Computed properties of PtNi4CuAl6 (Pm)

The starting structure is that of NiAl (Pm-3m), with 1/6 of the Ni replaced by Pt and 1/6 of the Ni replaced by Cu in one ordered arrangement.

How was it computed?
We optimised the atoms and lattice with plane-wave PBEsol in VASP, keeping the symmetry. For comparison we relaxed it with the machine-learned potential PET-OMat-S.

Computing times, on virtual CPUs of a shared server
Method | k-points | One run
PBEsol (VASP) | 6×11×4 | 4.4 min on 2 CPUs
r2SCAN (VASP) | 6×11×4 | 4.6 min on 8 CPUs
PET-OMat-S | n/a | under 1 s on 1 CPU
One run is the wall time to compute the 12-atom cell from scratch, at fixed geometry with those k-points, plus any analysis of its bands, orbitals and charges, which differs between methods.

The properties listed below are for a state with no moment on Ni. The density of states is a broadened average over interpolated bands, and can be 20% or more from the value at the Fermi level itself. The k-mesh alone can make changes of about 3% in the density of states, so its trend here is hardly resolved.

What does the calculation predict?
Formation energy (eV/atom): PBEsol gives −0.660, PET-OMat-S gives −0.635
Volume per atom (Å³): PBEsol gives 12.36, PET-OMat-S gives 12.69
Bulk modulus (GPa): PET-OMat-S gives 154
Density of states within 0.4 eV of E_F (states/eV per atom): PBEsol gives 0.32

It has no band gap in PBEsol. The force field EAM has no result, as it relaxes the parent to another structure.

What is known of its stability?
At 0 K, PET-OMat-S finds no imaginary vibration in a supercell of 24 atoms.

Where are the atoms?
Monoclinic, Pm (No. 6), with a = 6.518 Å, b = 2.921 Å, c = 8.230 Å, β = 108.8°
Al 1b (0.998, 1/2, 0.739), 1b (0.674, 1/2, 0.419), 1b (0.993, 1/2, 0.260), 1b (0.349, 1/2, 0.081), 1b (0.650, 1/2, 0.910), 1b (0.336, 1/2, 0.590)
Ni 1a (0.669, 0, 0.665), 1a (0.005, 0, 0.502), 1a (0.669, 0, 0.168), 1a (0.325, 0, 0.831)
Cu 1a (0.334, 0, 0.335)
Pt 1a (0.998, 0, 0.001)